Relaxed structures: Hf2ZrCr2N5

One point defect at a time was put into Hf2ZrCr2N5: Hf-on-Cr antisite; Hf-on-Zr antisite; N interstitial. The perfect cell has 40 atoms. Its lattice was held, and the atoms relaxed.

Hf2ZrCr2N5 (R-3m), spin-polarized, relaxed in r2SCAN:
{"group": "R-3m", "cell": {"a": 3.135, "c": 37.755}, "sites": [["Cr", "6c", 0, 0, 0.1973], ["Hf", "6c", 0, 0, 0.4046], ["N", "3b", 0, 0, 0.5], ["N", "6c", 0, 0, 0.1054], ["N", "6c", 0, 0, 0.2952], ["Zr", "3a", 0, 0, 0]]}

A neutral Hf-on-Cr antisite in Hf2ZrCr2N5 (R-3m), 40-atom cell, spin-polarized, relaxed in r2SCAN:
{"group": "R3m", "cell": {"a": 6.27, "c": 37.755}, "sites": [["Cr", "3a", 0, 0, 0.198], ["Cr", "9b", 0.0055, 0.5028, 0.1984], ["Cr", "9b", 0.1675, 0.335, 0.1358], ["Hf", "3a", 0, 0, 0.4036], ["Hf", "3a", 0, 0, 0.5959], ["Hf", "3a", 0, 0, 0.8058], ["Hf", "9b", 0.0003, 0.5001, 0.5954], ["Hf", "9b", 0.1679, 0.3357, 0.7364], ["N", "3a", 0, 0, 0.1043], ["N", "3a", 0, 0, 0.2952], ["N", "3a", 0, 0, 0.5002], ["N", "3a", 0, 0, 0.7041], ["N", "3a", 0, 0, 0.8952], ["N", "9b", 0.0021, 0.501, 0.1045], ["N", "9b", 0.1669, 0.3339, 0.0373], ["N", "9b", 0.1671, 0.3342, 0.6285], ["N", "9b", 0.1676, 0.3352, 0.2284], ["N", "9b", 0.1728, 0.3455, 0.8347], ["Zr", "3a", 0, 0, 0.9997], ["Zr", "9b", 0.1669, 0.3339, 0.3331]]}

A neutral Hf-on-Cr antisite in Hf2ZrCr2N5 (R-3m), 40-atom cell, spin-polarized, relaxed in PBEsol:
{"group": "R3m", "cell": {"a": 6.236, "c": 36.873}, "sites": [["Cr", "3a", 0, 0, 0.3011], ["Cr", "9b", 0.0019, 0.501, 0.6976], ["Cr", "9b", 0.1705, 0.341, 0.634], ["Hf", "3a", 0, 0, 0.095], ["Hf", "3a", 0, 0, 0.6921], ["Hf", "3a", 0, 0, 0.9058], ["Hf", "9b", 0.0027, 0.5014, 0.0955], ["Hf", "9b", 0.1669, 0.3338, 0.2397], ["N", "3a", 0, 0, 0.0005], ["N", "3a", 0, 0, 0.2048], ["N", "3a", 0, 0, 0.3935], ["N", "3a", 0, 0, 0.608], ["N", "3a", 0, 0, 0.7962], ["N", "9b", 0.0009, 0.5004, 0.2046], ["N", "9b", 0.0028, 0.5014, 0.6069], ["N", "9b", 0.0194, 0.5097, 0.9983], ["N", "9b", 0.1668, 0.3335, 0.1297], ["N", "9b", 0.1677, 0.3355, 0.7275], ["Zr", "3a", 0, 0, 0.5004], ["Zr", "9b", 0.1668, 0.3336, 0.8336]]}

A neutral Hf-on-Zr antisite in Hf2ZrCr2N5 (R-3m), 40-atom cell, spin-polarized, relaxed in r2SCAN:
{"group": "R-3m", "cell": {"a": 6.27, "c": 37.755}, "sites": [["Cr", "6c", 0, 0, 0.1973], ["Cr", "18h", 0.0004, 0.5002, 0.1974], ["Hf", "3a", 0, 0, 0], ["Hf", "6c", 0, 0, 0.4038], ["Hf", "18h", 0.0005, 0.5003, 0.4046], ["N", "3b", 0, 0, 0.5], ["N", "6c", 0, 0, 0.1052], ["N", "6c", 0, 0, 0.2953], ["N", "9d", 0, 0.5, 0.5], ["N", "18h", 0.001, 0.5005, 0.1051], ["N", "18h", 0.0052, 0.5026, 0.7042], ["Zr", "9e", 0, 0.5, 0]]}

A neutral Hf-on-Zr antisite in Hf2ZrCr2N5 (R-3m), 40-atom cell, spin-polarized, relaxed in PBEsol:
{"group": "R-3m", "cell": {"a": 6.236, "c": 36.873}, "sites": [["Cr", "6c", 0, 0, 0.1974], ["Cr", "18h", 0.0003, 0.5002, 0.1975], ["Hf", "3a", 0, 0, 0], ["Hf", "6c", 0, 0, 0.4058], ["Hf", "18h", 0.0003, 0.5001, 0.4062], ["N", "3b", 0, 0, 0.5], ["N", "6c", 0, 0, 0.1074], ["N", "6c", 0, 0, 0.2955], ["N", "9d", 0, 0.5, 0.5], ["N", "18h", 0.0007, 0.5004, 0.1073], ["N", "18h", 0.0038, 0.5019, 0.7041], ["Zr", "9e", 0, 0.5, 0]]}

A neutral N interstitial in Hf2ZrCr2N5 (R-3m), 40-atom cell, spin-polarized, relaxed in r2SCAN:
{"group": "C2/m", "cell": {"a": 10.861, "b": 6.27, "c": 13.095, "beta": 106.05}, "sites": [["Cr", "4i", 0.1919, 0.5, 0.0936], ["Cr", "4i", 0.2073, 0, 0.0941], ["Cr", "8j", 0.0609, 0.2533, 0.9028], ["Hf", "4i", 0.0931, 0, 0.2857], ["Hf", "4i", 0.094, 0.5, 0.2881], ["Hf", "8j", 0.1563, 0.2502, 0.7101], ["N", "2b", 0, 0.5, 0], ["N", "4e", 0.25, 0.25, 0], ["N", "4i", 0.0521, 0, 0.9826], ["N", "4i", 0.104, 0.5, 0.8078], ["N", "4i", 0.1116, 0, 0.8105], ["N", "4i", 0.2055, 0, 0.6117], ["N", "4i", 0.207, 0.5, 0.6127], ["N", "8j", 0.0451, 0.2486, 0.387], ["N", "8j", 0.1417, 0.2481, 0.1836], ["Zr", "2c", 0, 0, 0.5], ["Zr", "2d", 0, 0.5, 0.5], ["Zr", "4f", 0.25, 0.25, 0.5]]}

A neutral N interstitial in Hf2ZrCr2N5 (R-3m), 40-atom cell, spin-polarized, relaxed in PBEsol:
{"group": "C2/m", "cell": {"a": 10.8, "b": 6.236, "c": 12.807, "beta": 106.33}, "sites": [["Cr", "4i", 0.1911, 0.5, 0.5929], ["Cr", "4i", 0.2098, 0, 0.596], ["Cr", "8j", 0.0622, 0.2554, 0.4015], ["Hf", "4i", 0.091, 0, 0.781], ["Hf", "4i", 0.0926, 0.5, 0.7832], ["Hf", "8j", 0.1585, 0.2507, 0.2146], ["N", "2d", 0, 0.5, 0.5], ["N", "4f", 0.25, 0.25, 0.5], ["N", "4i", 0.052, 0, 0.4827], ["N", "4i", 0.1051, 0.5, 0.3119], ["N", "4i", 0.1139, 0, 0.3157], ["N", "4i", 0.2047, 0, 0.1101], ["N", "4i", 0.2066, 0.5, 0.1114], ["N", "8j", 0.0453, 0.2487, 0.8881], ["N", "8j", 0.1389, 0.2465, 0.677], ["Zr", "2a", 0, 0, 0], ["Zr", "2b", 0, 0.5, 0], ["Zr", "4e", 0.25, 0.25, 0]]}
